Relaxed structures: Zr5RhZn4

One point defect at a time was put into Zr5RhZn4: Zn vacancy (8-fold site); B interstitial. The perfect cell has 40 atoms. Its lattice was held, and the atoms relaxed.

Zr5RhZn4 (P4/mmm), relaxed in PBEsol:
{"group": "P4/mmm", "cell": {"a": 3.31, "c": 16.167}, "sites": [["Rh", "1d", 0.5, 0.5, 0.5], ["Zn", "2h", 0.5, 0.5, 0.1006], ["Zn", "2h", 0.5, 0.5, 0.302], ["Zr", "1a", 0, 0, 0], ["Zr", "2g", 0, 0, 0.2017], ["Zr", "2g", 0, 0, 0.4035]]}

A neutral Zn vacancy (8-fold site) in Zr5RhZn4 (P4/mmm), 40-atom cell, relaxed in r2SCAN:
{"group": "I4mm", "cell": {"a": 6.666, "c": 32.782}, "sites": [["Rh", "2a", 0, 0, 0.4995], ["Rh", "2a", 0, 0, 0.999], ["Rh", "4b", 0, 0.5, 0.4995], ["Zn", "2a", 0, 0, 0.1], ["Zn", "2a", 0, 0, 0.2], ["Zn", "2a", 0, 0, 0.4008], ["Zn", "2a", 0, 0, 0.599], ["Zn", "2a", 0, 0, 0.7026], ["Zn", "2a", 0, 0, 0.8003], ["Zn", "2a", 0, 0, 0.8982], ["Zn", "4b", 0, 0.5, 0.0993], ["Zn", "4b", 0, 0.5, 0.2011], ["Zn", "4b", 0, 0.5, 0.3004], ["Zn", "4b", 0, 0.5, 0.3997], ["Zr", "8c", 0.2434, 0.2434, 0.2516], ["Zr", "8c", 0.2436, 0.2436, 0.3494], ["Zr", "8c", 0.249, 0.249, 0.65], ["Zr", "8c", 0.2491, 0.2491, 0.951], ["Zr", "8c", 0.2497, 0.2497, 0.0481]]}

A neutral Zn vacancy (8-fold site) in Zr5RhZn4 (P4/mmm), 40-atom cell, relaxed in PBEsol:
{"group": "I4mm", "cell": {"a": 6.62, "c": 32.335}, "sites": [["Rh", "2a", 0, 0, 0.4993], ["Rh", "2a", 0, 0, 0.9991], ["Rh", "4b", 0, 0.5, 0.4996], ["Zn", "2a", 0, 0, 0.1002], ["Zn", "2a", 0, 0, 0.1996], ["Zn", "2a", 0, 0, 0.4012], ["Zn", "2a", 0, 0, 0.5989], ["Zn", "2a", 0, 0, 0.7032], ["Zn", "2a", 0, 0, 0.8003], ["Zn", "2a", 0, 0, 0.8976], ["Zn", "4b", 0, 0.5, 0.0994], ["Zn", "4b", 0, 0.5, 0.2012], ["Zn", "4b", 0, 0.5, 0.3004], ["Zn", "4b", 0, 0.5, 0.3995], ["Zr", "8c", 0.2426, 0.2426, 0.2518], ["Zr", "8c", 0.2429, 0.2429, 0.3493], ["Zr", "8c", 0.2485, 0.2485, 0.6501], ["Zr", "8c", 0.2488, 0.2488, 0.951], ["Zr", "8c", 0.2497, 0.2497, 0.0481]]}

A neutral B interstitial in Zr5RhZn4 (P4/mmm), 40-atom cell, relaxed in r2SCAN:
{"group": "I4mm", "cell": {"a": 6.666, "c": 32.782}, "sites": [["B", "2a", 0, 0, 0.4556], ["Rh", "2a", 0, 0, 0.0013], ["Rh", "2a", 0, 0, 0.5166], ["Rh", "4b", 0, 0.5, 0.0043], ["Zn", "2a", 0, 0, 0.1027], ["Zn", "2a", 0, 0, 0.2002], ["Zn", "2a", 0, 0, 0.3013], ["Zn", "2a", 0, 0, 0.3937], ["Zn", "2a", 0, 0, 0.6001], ["Zn", "2a", 0, 0, 0.7017], ["Zn", "2a", 0, 0, 0.798], ["Zn", "2a", 0, 0, 0.9028], ["Zn", "4b", 0, 0.5, 0.1017], ["Zn", "4b", 0, 0.5, 0.201], ["Zn", "4b", 0, 0.5, 0.3], ["Zn", "4b", 0, 0.5, 0.3992], ["Zr", "8c", 0.2446, 0.2446, 0.8497], ["Zr", "8c", 0.2465, 0.2465, 0.4515], ["Zr", "8c", 0.2468, 0.2468, 0.0509], ["Zr", "8c", 0.2484, 0.2484, 0.2503], ["Zr", "8c", 0.2489, 0.2489, 0.651]]}

A neutral B interstitial in Zr5RhZn4 (P4/mmm), 40-atom cell, relaxed in PBEsol:
{"group": "I4mm", "cell": {"a": 6.62, "c": 32.335}, "sites": [["B", "2a", 0, 0, 0.4551], ["Rh", "2a", 0, 0, 0.0009], ["Rh", "2a", 0, 0, 0.5163], ["Rh", "4b", 0, 0.5, 0.0042], ["Zn", "2a", 0, 0, 0.103], ["Zn", "2a", 0, 0, 0.2], ["Zn", "2a", 0, 0, 0.3019], ["Zn", "2a", 0, 0, 0.3929], ["Zn", "2a", 0, 0, 0.6001], ["Zn", "2a", 0, 0, 0.7021], ["Zn", "2a", 0, 0, 0.7974], ["Zn", "2a", 0, 0, 0.9031], ["Zn", "4b", 0, 0.5, 0.1017], ["Zn", "4b", 0, 0.5, 0.2011], ["Zn", "4b", 0, 0.5, 0.3], ["Zn", "4b", 0, 0.5, 0.3993], ["Zr", "8c", 0.2435, 0.2435, 0.8496], ["Zr", "8c", 0.2462, 0.2462, 0.051], ["Zr", "8c", 0.2468, 0.2468, 0.4517], ["Zr", "8c", 0.2478, 0.2478, 0.2503], ["Zr", "8c", 0.2486, 0.2486, 0.6511]]}
